Relaxed structures: HfTiO4

Biaxial strain was applied to HfTiO4 in the (010) plane. Positive strain is tensile. Indices refer to the conventional cell of the ordered crystal (Pc). The atoms and the rest of the lattice relaxed, so that the only stress is the imposed one.

HfTiO4 (Pc), -0.5% biaxial strain in the (010) plane, relaxed in PBEsol (VASP):
{"group": "Pc", "cell": {"a": 4.816, "b": 5.295, "c": 4.952, "beta": 95.19}, "sites": [["Hf", "2a", 0.727, 0.2242, 0.2761], ["O", "2a", 0.0457, 0.3917, 0.0968], ["O", "2a", 0.5004, 0.0744, 0.9429], ["O", "2a", 0.5133, 0.4421, 0.5436], ["O", "2a", 0.9698, 0.1084, 0.6255], ["Ti", "2a", 0.2438, 0.3105, 0.7891]]}

HfTiO4 (Pc), -1% biaxial strain in the (010) plane, relaxed in PBEsol (VASP):
{"group": "Pc", "cell": {"a": 4.792, "b": 5.322, "c": 4.927, "beta": 95.19}, "sites": [["Hf", "2a", 0.7265, 0.2235, 0.2759], ["O", "2a", 0.0465, 0.3909, 0.0987], ["O", "2a", 0.4995, 0.0747, 0.9421], ["O", "2a", 0.5139, 0.4422, 0.5428], ["O", "2a", 0.9697, 0.1088, 0.6258], ["Ti", "2a", 0.2439, 0.3112, 0.7887]]}

HfTiO4 (Pc), -1.5% biaxial strain in the (010) plane, relaxed in PBEsol (VASP):
{"group": "Pc", "cell": {"a": 4.768, "b": 5.351, "c": 4.902, "beta": 95.19}, "sites": [["Hf", "2a", 0.7259, 0.2228, 0.2757], ["O", "2a", 0.0475, 0.3899, 0.1008], ["O", "2a", 0.4985, 0.075, 0.941], ["O", "2a", 0.5146, 0.4424, 0.542], ["O", "2a", 0.9695, 0.1093, 0.6261], ["Ti", "2a", 0.244, 0.3119, 0.7883]]}

HfTiO4 (Pc), -1.5% biaxial strain in the (010) plane, other dimensions held, relaxed in PBEsol (VASP):
{"group": "Pc", "cell": {"a": 4.768, "b": 5.268, "c": 4.902, "beta": 95.19}, "sites": [["Hf", "2a", 0.7289, 0.2253, 0.2766], ["O", "2a", 0.0432, 0.3962, 0.0915], ["O", "2a", 0.4972, 0.0709, 0.9464], ["O", "2a", 0.5153, 0.4437, 0.5455], ["O", "2a", 0.9702, 0.1039, 0.6264], ["Ti", "2a", 0.2453, 0.3087, 0.7876]]}
